Relaxed structures: IrPdZnSn

Films of IrPdZnSn with (100) faces were cut to different thicknesses. Each has the bulk's composition, and bare surfaces. The in-plane lattice was held at the bulk's, and all atoms relaxed.

The (100) surface of IrPdZnSn (I-4m2), 6.2 Å film, relaxed in r2SCAN:
12
Lattice="4.156 0 0 0 7.2022 0 0 0 17.1305" pbc="T T F"
Sn 0 1.899 6.171
Zn 0 5.286 6.545
Pd 2.078 0.208 6.584
Ir 2.078 3.519 6.65
Zn 2.078 1.792 8.565
Pd 0 3.404 8.565
Sn 2.078 5.431 8.565
Ir 0 7.162 8.565
Pd 2.078 0.208 10.546
Ir 2.078 3.519 10.481
Zn 0 5.286 10.585
Sn 0 1.899 10.96

The (100) surface of IrPdZnSn (I-4m2), 6.2 Å film, relaxed in PBEsol:
12
Lattice="4.1305 0 0 0 7.1953 0 0 0 17.1305" pbc="T T F"
Sn 0 1.873 6.214
Zn 0 5.298 6.528
Pd 2.065 0.162 6.605
Ir 2.065 3.524 6.661
Ir 0 0.009 8.565
Zn 2.065 1.793 8.565
Pd 0 3.434 8.565
Sn 2.065 5.427 8.565
Pd 2.065 0.162 10.525
Ir 2.065 3.524 10.47
Zn 0 5.298 10.602
Sn 0 1.873 10.917

The (100) surface of IrPdZnSn (I-4m2), 8.3 Å film, relaxed in r2SCAN:
16
Lattice="4.156 0 0 0 7.2022 0 0 0 19.1957" pbc="T T F"
Sn 0 1.902 6.181
Zn 0 5.23 6.481
Pd 2.078 0.251 6.58
Ir 2.078 3.469 6.658
Ir 0 0 8.519
Sn 2.078 5.411 8.459
Zn 2.078 1.812 8.623
Pd 0 3.533 8.651
Pd 2.078 7.134 10.544
Zn 0 5.413 10.572
Sn 0 1.809 10.736
Ir 2.078 3.601 10.677
Ir 0 7.07 12.537
Pd 0 3.852 12.615
Zn 2.078 1.629 12.714
Sn 2.078 5.503 13.015

The (100) surface of IrPdZnSn (I-4m2), 8.3 Å film, relaxed in PBEsol:
16
Lattice="4.1305 0 0 0 7.1953 0 0 0 19.1957" pbc="T T F"
Sn 0 1.878 6.221
Zn 0 5.254 6.476
Pd 2.065 0.211 6.608
Ir 2.065 3.472 6.67
Ir 0 0.023 8.543
Sn 2.065 5.404 8.473
Zn 2.065 1.811 8.625
Pd 0 3.532 8.645
Zn 0 5.409 10.571
Pd 2.065 7.129 10.551
Sn 0 1.807 10.722
Ir 2.065 3.621 10.653
Ir 0 7.07 12.525
Pd 0 3.809 12.588
Zn 2.065 1.656 12.719
Sn 2.065 5.476 12.975

The (100) surface of IrPdZnSn (I-4m2), 10.3 Å film, relaxed in r2SCAN:
20
Lattice="4.156 0 0 0 7.2022 0 0 0 21.2609" pbc="T T F"
Sn 0 1.914 6.187
Zn 0 5.228 6.479
Pd 2.078 0.229 6.565
Ir 2.078 3.485 6.674
Sn 2.078 5.432 8.48
Ir 0 7.184 8.512
Zn 2.078 1.799 8.592
Pd 0 3.546 8.648
Sn 0 1.739 10.63
Ir 2.078 3.676 10.63
Zn 0 5.419 10.63
Pd 2.078 7.155 10.63
Pd 0 3.546 12.613
Zn 2.078 1.799 12.669
Ir 0 7.184 12.749
Sn 2.078 5.432 12.781
Ir 2.078 3.485 14.587
Pd 2.078 0.229 14.696
Zn 0 5.228 14.782
Sn 0 1.914 15.074

The (100) surface of IrPdZnSn (I-4m2), 10.3 Å film, relaxed in PBEsol:
20
Lattice="4.1305 0 0 0 7.1953 0 0 0 21.2609" pbc="T T F"
Sn 0 1.892 6.227
Zn 0 5.248 6.476
Pd 2.065 0.194 6.601
Ir 2.065 3.49 6.692
Sn 2.065 5.422 8.5
Ir 0 7.189 8.537
Zn 2.065 1.799 8.6
Pd 0 3.549 8.649
Sn 0 1.75 10.63
Ir 2.065 3.667 10.63
Zn 0 5.415 10.63
Pd 2.065 7.154 10.63
Pd 0 3.549 12.611
Zn 2.065 1.799 12.661
Ir 0 7.189 12.724
Sn 2.065 5.422 12.761
Ir 2.065 3.49 14.569
Pd 2.065 0.194 14.66
Zn 0 5.248 14.785
Sn 0 1.892 15.034

The (100) surface of IrPdZnSn (I-4m2), 12.4 Å film, relaxed in r2SCAN:
24
Lattice="4.156 0 0 0 7.2022 0 0 0 23.3262" pbc="T T F"
Sn 0 1.913 6.164
Zn 0 5.221 6.43
Pd 2.078 0.229 6.561
Ir 2.078 3.485 6.651
Sn 2.078 5.434 8.457
Ir 0 7.19 8.536
Zn 2.078 1.802 8.57
Pd 0 3.551 8.632
Sn 0 1.775 10.64
Ir 2.078 3.623 10.635
Zn 0 5.413 10.591
Pd 2.078 7.178 10.619
Ir 0 0.022 12.692
Zn 2.078 1.812 12.735
Pd 0 3.577 12.707
Sn 2.078 5.376 12.686
Pd 2.078 7.152 14.694
Ir 2.078 3.589 14.791
Zn 0 5.403 14.756
Sn 0 1.833 14.87
Ir 0 7.086 16.675
Pd 0 3.83 16.765
Zn 2.078 1.62 16.896
Sn 2.078 5.514 17.162

The (100) surface of IrPdZnSn (I-4m2), 12.4 Å film, relaxed in PBEsol:
24
Lattice="4.1305 0 0 0 7.1953 0 0 0 23.3262" pbc="T T F"
Sn 0 1.889 6.212
Zn 0 5.241 6.445
Pd 2.065 0.199 6.602
Ir 2.065 3.486 6.679
Sn 2.065 5.424 8.484
Zn 2.065 1.8 8.588
Pd 0 3.551 8.642
Ir 0 7.195 8.563
Sn 0 1.779 10.646
Ir 2.065 3.622 10.638
Zn 0 5.409 10.601
Pd 2.065 7.174 10.628
Ir 0 0.025 12.688
Zn 2.065 1.811 12.725
Pd 0 3.576 12.699
Sn 2.065 5.377 12.68
Zn 0 5.398 14.738
Pd 2.065 7.149 14.684
Sn 0 1.827 14.842
Ir 2.065 3.597 14.763
Ir 0 7.083 16.647
Pd 0 3.797 16.724
Zn 2.065 1.643 16.882
Sn 2.065 5.487 17.115
